Relaxed structures: GaTe

In GaTe, one Te atom in 16 (site 1 of 2) was replaced by P or Br. All runs used one cell of 32 atoms, in which the atoms and the lattice relaxed.

P substituting for Te (site 1 of 2) in GaTe (P-6m2), 1 in 16, spin-polarized, relaxed in r2SCAN+D3(BJ) (VASP):
{"group": "P3m1", "cell": {"a": 8.12, "c": 16.431}, "sites": [["Ga", "1a", 0, 0, 0.4284], ["Ga", "1a", 0, 0, 0.5763], ["Ga", "1c", "2/3", "1/3", 0.071], ["Ga", "1c", "2/3", "1/3", 0.9231], ["Ga", "3d", 0.1507, 0.3015, 0.9197], ["Ga", "3d", 0.1647, 0.3295, 0.0685], ["Ga", "3d", 0.5005, 0.001, 0.4289], ["Ga", "3d", 0.501, 0.002, 0.5767], ["P", "1a", 0, 0, 0.8574], ["Te", "1a", 0, 0, 0.1488], ["Te", "1b", "1/3", "2/3", 0.3531], ["Te", "1b", "1/3", "2/3", 0.6513], ["Te", "3d", 0.002, 0.501, 0.1448], ["Te", "3d", 0.0024, 0.5012, 0.8528], ["Te", "3d", 0.332, 0.166, 0.6534], ["Te", "3d", 0.3335, 0.1667, 0.352]]}

P substituting for Te (site 1 of 2) in GaTe (P-6m2), 1 in 16, spin-polarized, relaxed in rev-vdW-DF2 (VASP):
{"group": "P3m1", "cell": {"a": 8.19, "c": 16.333}, "sites": [["Ga", "1a", 0, 0, 0.4272], ["Ga", "1a", 0, 0, 0.5775], ["Ga", "1c", "2/3", "1/3", 0.0727], ["Ga", "1c", "2/3", "1/3", 0.9224], ["Ga", "3d", 0.1501, 0.3003, 0.9182], ["Ga", "3d", 0.165, 0.33, 0.0693], ["Ga", "3d", 0.5005, 0.0011, 0.4278], ["Ga", "3d", 0.5011, 0.0022, 0.5781], ["P", "1a", 0, 0, 0.8528], ["Te", "1a", 0, 0, 0.1515], ["Te", "1b", "1/3", "2/3", 0.3501], ["Te", "1b", "1/3", "2/3", 0.6545], ["Te", "3d", 0.0023, 0.5012, 0.85], ["Te", "3d", 0.0024, 0.5012, 0.1481], ["Te", "3d", 0.3317, 0.1658, 0.6568], ["Te", "3d", 0.3335, 0.1668, 0.3488]]}

Br substituting for Te (site 1 of 2) in GaTe (P-6m2), 1 in 16, relaxed in r2SCAN+D3(BJ) (VASP):
{"group": "P3m1", "cell": {"a": 8.145, "c": 16.853}, "sites": [["Br", "1a", 0, 0, 0.8724], ["Ga", "1a", 0, 0, 0.427], ["Ga", "1a", 0, 0, 0.5712], ["Ga", "1c", "2/3", "1/3", 0.0716], ["Ga", "1c", "2/3", "1/3", 0.9268], ["Ga", "3d", 0.169, 0.3381, 0.0731], ["Ga", "3d", 0.1803, 0.3607, 0.9289], ["Ga", "3d", 0.5005, 0.001, 0.4277], ["Ga", "3d", 0.5006, 0.0012, 0.5719], ["Te", "1a", 0, 0, 0.1427], ["Te", "1b", "1/3", "2/3", 0.3538], ["Te", "1b", "1/3", "2/3", 0.6455], ["Te", "3d", 0.3323, 0.1662, 0.6469], ["Te", "3d", 0.3338, 0.1669, 0.3526], ["Te", "3d", 0.5008, 0.0016, 0.1477], ["Te", "3d", 0.5017, 0.0034, 0.8475]]}

Br substituting for Te (site 1 of 2) in GaTe (P-6m2), 1 in 16, relaxed in rev-vdW-DF2 (VASP):
{"group": "P3m1", "cell": {"a": 8.238, "c": 16.677}, "sites": [["Br", "1a", 0, 0, 0.8674], ["Ga", "1a", 0, 0, 0.4252], ["Ga", "1a", 0, 0, 0.5726], ["Ga", "1c", "2/3", "1/3", 0.0731], ["Ga", "1c", "2/3", "1/3", 0.9255], ["Ga", "3d", 0.1671, 0.3343, 0.0753], ["Ga", "3d", 0.1791, 0.3583, 0.9273], ["Ga", "3d", 0.5002, 0.0004, 0.426], ["Ga", "3d", 0.5005, 0.001, 0.5736], ["Te", "1a", 0, 0, 0.1492], ["Te", "1b", "1/3", "2/3", 0.3498], ["Te", "1b", "1/3", "2/3", 0.6493], ["Te", "3d", 0.3317, 0.1659, 0.6504], ["Te", "3d", 0.3338, 0.1669, 0.349], ["Te", "3d", 0.5005, 0.001, 0.1505], ["Te", "3d", 0.5021, 0.0043, 0.8439]]}
